Relaxed structures: NbW4

A uniaxial stress strained NbW4 along [010]. Positive strain is tensile. Indices refer to the conventional cell of the ordered crystal (Fmmm). On the cubic axes of the simpler crystal in which Nb and W aren't told apart, [010] is of the type <110>. The atoms and the rest of the lattice relaxed, so that the only stress is the imposed one.

NbW4 (Fmmm), -1% uniaxial strain along [010], relaxed in PBEsol (VASP):
{"group": "Fmmm", "cell": {"a": 3.175, "b": 4.44, "c": 22.615}, "sites": [["Nb", "4b", 0, 0, 0.5], ["W", "8i", 0, 0, 0.1024], ["W", "8i", 0, 0, 0.2993]]}

NbW4 (Fmmm), -2% uniaxial strain along [010], relaxed in PBEsol (VASP):
{"group": "Fmmm", "cell": {"a": 3.184, "b": 4.396, "c": 22.701}, "sites": [["Nb", "4b", 0, 0, 0.5], ["W", "8i", 0, 0, 0.1024], ["W", "8i", 0, 0, 0.2993]]}

NbW4 (Fmmm), -3% uniaxial strain along [010], relaxed in PBEsol (VASP):
{"group": "Fmmm", "cell": {"a": 3.194, "b": 4.351, "c": 22.787}, "sites": [["Nb", "4b", 0, 0, 0.5], ["W", "8i", 0, 0, 0.1025], ["W", "8i", 0, 0, 0.2992]]}

NbW4 (Fmmm), -3% uniaxial strain along [010], other dimensions held, relaxed in PBEsol (VASP):
{"group": "Fmmm", "cell": {"a": 3.168, "b": 4.351, "c": 22.527}, "sites": [["Nb", "4b", 0, 0, 0.5], ["W", "8i", 0, 0, 0.1022], ["W", "8i", 0, 0, 0.2993]]}
